Relaxed structures: BaSr3Ti4O12

In BaSr3Ti4O12, every Ti atom was replaced by Sn or Hf. Each began in the structure of BaSr3Ti4O12, and the atoms and the lattice relaxed within its symmetry.

BaSr3Sn4O12 (P4/mmm), unstable to distortion according to a learned potential, relaxed in PBEsol:
{"group": "P4/mmm", "cell": {"a": 4.075, "c": 16.296}, "sites": [["Ba", "1a", 0, 0, 0], ["O", "1c", 0.5, 0.5, 0], ["O", "1d", 0.5, 0.5, 0.5], ["O", "2h", 0.5, 0.5, 0.2514], ["O", "4i", 0, 0.5, 0.1292], ["O", "4i", 0, 0.5, 0.3758], ["Sn", "2h", 0.5, 0.5, 0.127], ["Sn", "2h", 0.5, 0.5, 0.3757], ["Sr", "1b", 0, 0, 0.5], ["Sr", "2g", 0, 0, 0.252]]}

BaSr3Hf4O12 (P4/mmm), unstable to distortion according to a learned potential, relaxed in PBEsol:
{"group": "P4/mmm", "cell": {"a": 4.119, "c": 16.474}, "sites": [["Ba", "1a", 0, 0, 0], ["Hf", "2h", 0.5, 0.5, 0.1271], ["Hf", "2h", 0.5, 0.5, 0.3756], ["O", "1c", 0.5, 0.5, 0], ["O", "1d", 0.5, 0.5, 0.5], ["O", "2h", 0.5, 0.5, 0.2511], ["O", "4i", 0, 0.5, 0.1286], ["O", "4i", 0, 0.5, 0.3756], ["Sr", "1b", 0, 0, 0.5], ["Sr", "2g", 0, 0, 0.2513]]}

BaSr3Hf4O12 (P4/mmm), held on the lattice of BaSr3Ti4O12, relaxed in r2SCAN:
{"group": "P4/mmm", "cell": {"a": 3.929, "c": 15.716}, "sites": [["Ba", "1a", 0, 0, 0], ["Hf", "2h", 0.5, 0.5, 0.1269], ["Hf", "2h", 0.5, 0.5, 0.3756], ["O", "1c", 0.5, 0.5, 0], ["O", "1d", 0.5, 0.5, 0.5], ["O", "2h", 0.5, 0.5, 0.2512], ["O", "4i", 0, 0.5, 0.1301], ["O", "4i", 0, 0.5, 0.3758], ["Sr", "1b", 0, 0, 0.5], ["Sr", "2g", 0, 0, 0.2521]]}

BaSr3Hf4O12 (P4/mmm), held on the lattice of BaSr3Ti4O12, relaxed in PBEsol:
{"group": "P4/mmm", "cell": {"a": 3.911, "c": 15.643}, "sites": [["Ba", "1a", 0, 0, 0], ["Hf", "2h", 0.5, 0.5, 0.1267], ["Hf", "2h", 0.5, 0.5, 0.3755], ["O", "1c", 0.5, 0.5, 0], ["O", "1d", 0.5, 0.5, 0.5], ["O", "2h", 0.5, 0.5, 0.251], ["O", "4i", 0, 0.5, 0.13], ["O", "4i", 0, 0.5, 0.3758], ["Sr", "1b", 0, 0, 0.5], ["Sr", "2g", 0, 0, 0.252]]}
